Crystal record: LaHf2Zn (P4/mmm)

LaHf2Zn was derived from LaSc2Zn (P4/mmm) by replacing Sc by Hf.

We optimised the atoms and lattice with plane-wave r2SCAN in our DFT code, keeping the symmetry. For comparison we relaxed it with PBEsol (our DFT code).

Computing times, on virtual CPUs of a shared AMD EPYC server
Method | k-points | One run
r2SCAN (our DFT code) | 11×11×5 | 30 s on 1 CPU
PBEsol (our DFT code) | 11×11×5 | 23 s on 1 CPU
r2SCAN+D3(BJ)-ATM (our DFT code) | 11×11×5 | 22 s on 1 CPU
MS-PBEl (VASP) | 11×11×5 | not given
HSE06 (our DFT code) | 9×9×4 | 30 s on 4 CPUs
One run is the wall time to compute the 4-atom cell from scratch, at fixed geometry with those k-points, plus any analysis of its bands, orbitals and charges, which differs between methods.

The plasma energy is the unscreened one, from the bands' slopes on the Fermi surface, which was sampled on a fine grid of its own, and not on the k-mesh. It is not the plasmon's energy, which is shifted by transitions between bands. Among metals that have been measured, Drude fits to optical data mostly come within 10% of such values for simple and noble metals. They are up to about 40% lower for transition metals and their compounds, and lower still for strongly correlated ones. The mean over directions is a root mean square. Spin-orbit coupling can matter with Hf: in tests on metals with 5d elements, it lowered the plasma energy by 5% typically and 17% at most. The resistivity is only the part that phonons cause in a perfect, ordered crystal, by the Boltzmann equation with harmonic phonons and no thermal expansion. In tests, half of 74 compounds measured 1.1 to 2 times r2SCAN's value, or 1.2 to 2.1 times PBEsol's, in part from their defects. A quarter measured more, carbides often several times as much, and a few about a third less than was computed. Spin-orbit coupling is left out, and can matter with Hf: in tests with Ta, W, Re, Ir and Pt, leaving it out put the resistivity 4 to 36% low. The mean over directions is the inverse of the mean conductivity, and is near a polycrystal's value.

data_LaHf2Zn
_symmetry_space_group_name_H-M 'P4/mmm'
_symmetry_Int_Tables_number 123
_cell_length_a 3.295
_cell_length_b 3.295
_cell_length_c 8.343
_cell_angle_alpha 90
_cell_angle_beta 90
_cell_angle_gamma 90
loop_
_atom_site_label
_atom_site_fract_x
_atom_site_fract_y
_atom_site_fract_z
Hf1 0.5 0.5 0.3014
Zn1 0 0 0.5
La1 0 0 0

Method | Formation energy (eV/atom) | Volume per atom (Å³) | Resistivity from phonons at 300 K (mean over directions), in μΩ cm | Drude plasma energy (mean over directions), in eV
r2SCAN | 0.062 | 22.64 | 45.3 | 3.56
PBEsol | 0.039 | 21.74 | 36.6 | 3.59

It has no band gap in r2SCAN. It has none in HSE06 either.

At 0 K, r2SCAN finds no imaginary vibration in a supercell of 128 atoms. In r2SCAN it is unstable against its elements.